Relaxed structures: CuAlBr4

In CuAlBr4, every Al atom was replaced by Ga or In. Each began in the structure of CuAlBr4, and the atoms and the lattice relaxed within its symmetry.

CuAlBr4 (I-4), relaxed in r2SCAN (VASP):
{"group": "I-4", "cell": {"a": 5.792, "c": 10.558}, "sites": [["Al", "2d", 0, 0.5, 0.75], ["Br", "8g", 0.2333, 0.7351, 0.6265], ["Cu", "2a", 0, 0, 0]]}

CuGaBr4 (I-4), held on the lattice of CuAlBr4, relaxed in r2SCAN (VASP):
{"group": "I-4", "cell": {"a": 5.793, "c": 10.558}, "sites": [["Br", "8g", 0.2366, 0.7387, 0.6245], ["Cu", "2a", 0, 0, 0], ["Ga", "2d", 0, 0.5, 0.75]]}

CuGaBr4 (I-4), held on the lattice of CuAlBr4, relaxed in PBEsol (VASP):
{"group": "I-4", "cell": {"a": 5.741, "c": 10.426}, "sites": [["Br", "8g", 0.2386, 0.7415, 0.623], ["Cu", "2a", 0, 0, 0], ["Ga", "2d", 0, 0.5, 0.75]]}
